Crystal record: In5GaAl4As2Sb8 (C2)

This crystal was built from Ga3Al2AsSb4 (Imm2; itself made from GaSb by substitution) by replacing 83.3% of the Ga by In in an ordered pattern.

Method
Structure relaxed by r2SCAN in our DFT code. Also run on that structure: the hybrid PBE0@PBE (GPAW). Relaxed separately: PBEsol (our DFT code).

Computing times, on virtual CPUs of a shared Intel Xeon (Granite Rapids) server
Method | k-points | One run
r2SCAN (our DFT code) | 3×3×3 | 2.6 min on 6 CPUs
PBEsol (our DFT code) | 3×3×3 | 4.1 min on 2 CPUs
PBE0@PBE (GPAW) | 2×2×2 | not given
One run is the wall time to compute the 20-atom cell from scratch, at fixed geometry with those k-points, plus any analysis of its bands, orbitals and charges, which differs between methods.

Structure
The crystal is monoclinic (C2). Its primitive cell in POSCAR format:
In5GaAl4As2Sb8
1.0
-4.4258 4.438 0
-4.4257 -4.4379 0
2.2129 -2.219 15.6277
Al In Ga As Sb
4 5 1 2 8
Direct
0.4937 0.5 0.9874
0.9936 0 0.9872
0.1988 0 0.3976
0.7 0.5 0.3999
0.4077 0 0.8153
0.3025 0.5 0.6049
0.8029 0 0.6058
0.0951 0.5 0.1902
0.5973 0 0.1946
0.9085 0.5 0.8171
0.7138 0.7392 0.9059
0.1921 0.2608 0.9059
0.0961 0.7381 0.7144
0.6183 0.2619 0.7144
0.496 0.7528 0.4949
0.9989 0.2472 0.4949
0.9022 0.747 0.3023
0.4001 0.253 0.3023
0.2947 0.7537 0.0825
0.7879 0.2463 0.0825

Properties
Band gap (eV): r2SCAN gives 0.62, PBE0@PBE gives 1.38, PBEsol gives 0.21
Formation energy (eV/atom): r2SCAN gives −0.269, PBEsol gives −0.110
Volume per atom (Å³): r2SCAN gives 30.69, PBEsol gives 30.31
Harmonic-mean electron mass (m_e): r2SCAN gives 0.053

In r2SCAN the gap is direct in this ordered cell; the valence edge is mainly Sb p.

Stability
At 0 K, the machine-learned potential PET-OMAD-S finds no imaginary vibration in a supercell of 80 atoms. Its r2SCAN energy of mixing from Ga3Al2AsSb4 and In3Al2AsSb4 in the Imm2 structure is +5 meV/atom.